Relaxed structures: Mo3VSe7Te

Sheets with different numbers of (001) layers were taken from layered Mo3VSe7Te, stacked as in the bulk. Indices refer to the conventional cell of the ordered crystal (Cm). Each sheet stands free in vacuum, and its atoms and in-plane lattice relaxed.

Mo3VSe7Te (Cm), relaxed in rVV10:
{"group": "Cm", "cell": {"a": 11.794, "b": 6.807, "c": 6.772, "beta": 106.64}, "sites": [["Mo", "2a", 0.3322, 0.5, 0.9971], ["Mo", "4b", 0.0816, 0.2564, 0.9966], ["Se", "2a", 0.1241, 0.5, 0.7364], ["Se", "2a", 0.1291, 0, 0.7538], ["Se", "2a", 0.2092, 0.5, 0.2556], ["Se", "4b", 0.373, 0.2466, 0.7445], ["Se", "4b", 0.4563, 0.2459, 0.2503], ["Te", "2a", 0.2149, 0, 0.2819], ["V", "2a", 0.3361, 0, 0.9964]]}

Mo3VSe7Te (Cm), relaxed in r2SCAN+D3(BJ)-ATM:
{"group": "Cm", "cell": {"a": 11.607, "b": 6.7, "c": 6.78, "beta": 106.31}, "sites": [["Mo", "2a", 0.3322, 0.5, 0.9969], ["Mo", "4b", 0.0815, 0.2562, 0.9968], ["Se", "2a", 0.1251, 0.5, 0.742], ["Se", "2a", 0.13, 0, 0.7588], ["Se", "2a", 0.2083, 0.5, 0.2502], ["Se", "4b", 0.3739, 0.2465, 0.7493], ["Se", "4b", 0.4553, 0.246, 0.2451], ["Te", "2a", 0.2143, 0, 0.2771], ["V", "2a", 0.3361, 0, 0.9964]]}

A sheet of Mo3VSe7Te (Cm), 1 layer, relaxed in r2SCAN+D3(BJ):
12
Lattice="6.6746 -0.0009 0 -3.3363 5.7807 0 0 0 16.5407" pbc="T T F"
Te 1.648 4.804 6.502
Se 3.332 1.923 6.687
Se 0.004 1.961 6.732
Se -1.637 4.803 6.732
Mo 4.993 1.007 8.348
Mo 3.37 3.819 8.348
Mo 1.68 0.969 8.353
V -0.032 3.835 8.351
Se 1.639 4.799 9.909
Se 3.33 1.922 10.023
Se 0.003 1.96 9.973
Se -1.638 4.803 9.973

A sheet of Mo3VSe7Te (Cm), 1 layer, relaxed in rVV10:
12
Lattice="6.7691 -0.0012 0 -3.3838 5.8629 0 0 0 16.5407" pbc="T T F"
Te 1.672 4.873 6.465
Se 0.003 1.988 6.703
Se 3.381 1.951 6.653
Se -1.661 4.871 6.703
Mo 5.062 1.017 8.349
Mo 3.413 3.874 8.349
Mo 1.705 0.984 8.353
V -0.028 3.892 8.352
Se 1.661 4.867 9.941
Se 0.003 1.987 10.002
Se -1.662 4.871 10.002
Se 3.378 1.949 10.057

A sheet of Mo3VSe7Te (Cm), 1 layer, relaxed in r2SCAN+D3(BJ)-ATM:
12
Lattice="6.6803 -0.001 0 -3.3392 5.7858 0 0 0 16.5407" pbc="T T F"
Te 1.65 4.809 6.504
Se 3.335 1.925 6.689
Se 0.004 1.962 6.734
Se -1.638 4.808 6.734
Mo 4.998 1.008 8.349
Mo 3.373 3.824 8.349
Mo 1.68 0.97 8.353
V -0.032 3.838 8.351
Se 1.64 4.803 9.905
Se 3.333 1.923 10.021
Se 0.003 1.961 9.971
Se -1.639 4.808 9.971

A sheet of Mo3VSe7Te (Cm), 2 layers, relaxed in r2SCAN+D3(BJ):
24
Lattice="6.6788 -0.0006 0 -3.3381 5.7839 0 0 0 23.032" pbc="T T F"
Te 1.648 4.807 6.523
Se 3.336 1.925 6.716
Se 0.002 1.962 6.752
Se -1.638 4.804 6.752
Mo 1.678 0.968 8.375
Mo 4.998 1.002 8.373
V -0.028 3.839 8.376
Mo 3.368 3.827 8.373
Se 1.64 4.802 9.925
Se 3.333 1.924 10.032
Se 0.003 1.959 9.98
Se -1.64 4.806 9.98
Te 0 3.855 13.002
Se 1.683 0.971 13.162
Se 5.035 1.009 13.2
Se 3.392 3.855 13.2
Mo 0.03 0.017 14.817
Mo 3.35 0.065 14.817
Mo 1.732 2.869 14.817
V 4.989 2.879 14.816
Se 5.036 1.008 16.449
Se -0.008 3.851 16.38
Se 3.393 3.856 16.449
Se 1.68 0.97 16.49

A sheet of Mo3VSe7Te (Cm), 2 layers, relaxed in rVV10:
24
Lattice="6.7822 0 0 -3.3893 5.8725 0 0 0 23.032" pbc="T T F"
Te 1.677 4.882 6.452
Se 3.39 1.956 6.647
Se 0.004 1.993 6.686
Se -1.662 4.879 6.686
Mo 1.707 0.985 8.339
Mo 5.077 1.017 8.337
V -0.025 3.9 8.341
Mo 3.42 3.887 8.337
Se 1.668 4.877 9.92
Se 0.004 1.988 9.975
Se 3.387 1.955 10.031
Se -1.666 4.882 9.975
Te 0.001 3.915 13.003
Se 1.709 0.986 13.166
Se 5.11 1.023 13.207
Se 3.442 3.913 13.207
Mo 0.028 0.016 14.853
Mo 3.4 0.061 14.854
Mo 1.754 2.914 14.854
V 5.069 2.925 14.853
Se -0.01 3.909 16.447
Se 5.112 1.023 16.514
Se 3.443 3.915 16.514
Se 1.705 0.984 16.558

A sheet of Mo3VSe7Te (Cm), 2 layers, relaxed in r2SCAN+D3(BJ)-ATM:
24
Lattice="6.6865 -0.0001 0 -3.3415 5.7897 0 0 0 23.032" pbc="T T F"
Te 1.651 4.812 6.497
Se 3.339 1.927 6.69
Se 0.003 1.964 6.725
Se -1.64 4.81 6.725
Mo 1.68 0.969 8.348
Mo 5.005 1.004 8.346
V -0.029 3.842 8.349
Mo 3.373 3.831 8.346
Se 1.642 4.807 9.896
Se 3.337 1.926 10.005
Se 0.003 1.96 9.954
Se -1.642 4.811 9.954
Te 0.001 3.86 13.026
Se 1.686 0.973 13.19
Se 5.041 1.01 13.229
Se 3.396 3.86 13.229
Mo 0.029 0.017 14.845
Mo 3.355 0.063 14.844
Mo 1.734 2.873 14.844
V 4.996 2.883 14.844
Se -0.008 3.855 16.405
Se 1.683 0.971 16.516
Se 5.042 1.009 16.475
Se 3.396 3.861 16.475
